Crystal record: Ta2Co3Ru3 (Fmmm)

Ta2Co3Ru3 was built from TaCo3 (Pm-3m) by replacing 50% of the Co by Ru in an ordered pattern.

How was it computed?
The geometry is from r2SCAN (our DFT code, 500 eV cutoff) under symmetry constraints. Values from the hybrid HSE06 (our DFT code) and PBEsol (our DFT code) follow a separate relaxation.

Computing times, on virtual CPUs of a shared AMD EPYC server
Method | k-points | One run
r2SCAN (our DFT code) | 9×9×9 | 2.3 min on 1 CPU
r2SCAN (VASP) | 9×9×9 | not given
PBEsol (our DFT code) | 9×9×9 | 73 s on 1 CPU
r2SCAN+rVV10 (VASP) | 9×9×9 | not given
HSE06 (our DFT code) | 7×7×7 | 84 s on 6 CPUs
One run is the wall time to compute the 8-atom cell from scratch, at fixed geometry with those k-points, plus any analysis of its bands, orbitals and charges, which differs between methods.

The properties listed below are for a state with no moment on Co. HSE06 tends to make a metal's bands too wide and its moments too large, so a GGA is often nearer to measurement. The density of states is a broadened average over interpolated bands, and can be 20% or more from the value at the Fermi level itself.

Where are the atoms?
data_Ta2Co3Ru3
_symmetry_space_group_name_H-M 'Fmmm'
_symmetry_Int_Tables_number 69
_cell_length_a 7.474
_cell_length_b 7.506
_cell_length_c 7.521
_cell_angle_alpha 90
_cell_angle_beta 90
_cell_angle_gamma 90
loop_
_atom_site_label
_atom_site_fract_x
_atom_site_fract_y
_atom_site_fract_z
Ru1 0 0 0
Co1 0 0 0.5
Co2 0 0.25 0.25
Ru2 0.25 0 0.25
Ta1 0.25 0.25 0

What does the calculation predict?
Property | r2SCAN | HSE06 | PBEsol
Formation energy (eV/atom) | −0.113 | 0.021 | −0.203
Volume per atom (Å³) | 13.19 | 13.03 | 13.03
Bulk modulus (GPa) | n/a | 290 | 287
Density of states within 0.4 eV of E_F (states/eV per atom) | 0.97 | 0.63 | 1.07

It has no band gap in r2SCAN, and the states at the Fermi level are mainly Co d and Ru d. It has none in HSE06 either.

What is known of its stability?
At 0 K, r2SCAN finds no imaginary vibration at the zone centre, though the machine-learned potential SevenNet-0 finds it unstable, with imaginary vibration at the zone centre (down to 28i cm⁻¹). Its r2SCAN energy of mixing from TaCo3 and TaRu3 in the Pm-3m structure is +27 meV/atom.